Crystal record: Li6AsPS2Se6 (Cm)

This crystal was derived from Cu3PSSe3 (Cm) by replacing Cu by Li, then replacing 50% of the P by As in an ordered pattern.

Structure relaxed by HSE06 in the program VASP. Relaxed separately: r2SCAN (VASP) and the machine-learned potential PET-OMAD-S.

Computing times, on virtual CPUs of a shared Intel Xeon server
Method | k-points | One run
HSE06 (VASP) | 3×3×2 | 5.2 min on 8 CPUs
r2SCAN (VASP) | 4×4×3 | 4.7 min on 2 CPUs
LAK (VASP) | 4×4×3 | 13 min on 1 CPU
CAM-B3LYP (VASP) | 2×2×2 | 2 min on 6 CPUs
PET-OMAD-S | n/a | under 1 s on 1 CPU
One run is the wall time to compute the 16-atom cell from scratch, at fixed geometry with those k-points, plus any analysis of its bands, orbitals and charges, which differs between methods. Semilocal runs correct the energies, forces and stresses of HSE06 (VASP) for a coarse k-mesh, and a single run's time leaves them out.

The formation energy's elemental references include orthorhombic P and the S8 molecule. The HSE06 k-mesh is coarse, which can put its gap about 0.05 eV off.

The crystal is monoclinic (Cm). Its primitive cell in POSCAR format:
Li6AsPS2Se6
1.0
0.0745 -4.1343 5.2771
0.0745 4.1343 5.2771
-8.2489 0 -0.009
As P S Li Se
1 1 2 6 6
Direct
0.0053 0.0053 0.4819
0.5023 0.5023 0.9814
0.3925 0.3925 0.7748
0.8879 0.8879 0.2629
0.9989 0.9989 0.9957
0.5003 0.5003 0.4971
0.4976 0.0248 0.7471
0.9987 0.5233 0.2388
0.0248 0.4976 0.7471
0.5233 0.9987 0.2388
0.3789 0.3789 0.1955
0.8739 0.8739 0.7053
0.3609 0.9041 0.4904
0.8407 0.4048 0.9893
0.9041 0.3609 0.4904
0.4048 0.8407 0.9893

At 0 K, PET-OMAD-S finds no imaginary vibration in a supercell of 64 atoms.

Property | HSE06 | r2SCAN | PET-OMAD-S
Band gap (eV) | 2.61 | 1.85 | n/a
Formation energy (eV/atom) | −0.877 | −0.916 | −0.756
Volume per atom (Å³) | 22.50 | 22.44 | 21.99
Bulk modulus (GPa) | n/a | n/a | 29

In HSE06 the gap is indirect; the valence edge is mainly Se p. CAM-B3LYP typically makes a semiconductor's gap 2.5 eV too wide. The hybrid CAM-B3LYP in the program VASP disagrees on the band gap, giving 5.47 eV.